Orthorhombic Pt5IrGe3 from first principles

Pt5IrGe3 was derived from Pt5NiGe3 (Amm2; itself made from Pt2Ge by substitution) by replacing Ni by Ir.

r2SCAN: meta-GGA DFT (VASP), gave the structure
PBEsol: plane-wave DFT (Quantum ESPRESSO), relaxed for itself
PET-OMat-S: machine-learned potential, relaxed for itself

Computing times, on virtual CPUs of a shared AMD EPYC server
Method | k-points | One run
r2SCAN (VASP) | 9×5×5 | not given
r2SCAN (GPAW) | 9×5×5 | 3.9 min on 8 CPUs
PBEsol (Quantum ESPRESSO) | 9×5×5 | not given
PET-OMat-S | n/a | under 1 s on 1 CPU
One run is the wall time to compute the 9-atom cell from scratch, at fixed geometry with those k-points, plus any analysis of its bands, orbitals and charges, which differs between methods.

The density of states is a broadened average over interpolated bands, and can be 20% or more from the value at the Fermi level itself.

data_Pt5IrGe3
_symmetry_space_group_name_H-M 'Amm2'
_symmetry_Int_Tables_number 38
_cell_length_a 3.681
_cell_length_b 11.607
_cell_length_c 6.505
_cell_angle_alpha 90
_cell_angle_beta 90
_cell_angle_gamma 90
loop_
_atom_site_label
_atom_site_fract_x
_atom_site_fract_y
_atom_site_fract_z
Ir1 0 0 0.2662
Ge1 0 0.1648 0.4921
Ge2 0.5 0 0.0056
Pt1 0.5 0.1918 0.2029
Pt2 0.5 0 0.6177
Pt3 0 0.3616 0.3603

Property | r2SCAN | PBEsol | PET-OMat-S
Formation energy (eV/atom) | −0.299 | −0.304 | −0.302
Volume per atom (Å³) | 15.44 | 15.09 | 15.81
Bulk modulus (GPa) | n/a | n/a | 172
Density of states at E_F (states/eV per atom) | 0.43 | 0.45 | n/a

It has no band gap in r2SCAN, and the states at the Fermi level are mainly Pt d and Ir d.

At 0 K, PET-OMat-S finds a vibration that is very soft or unstable.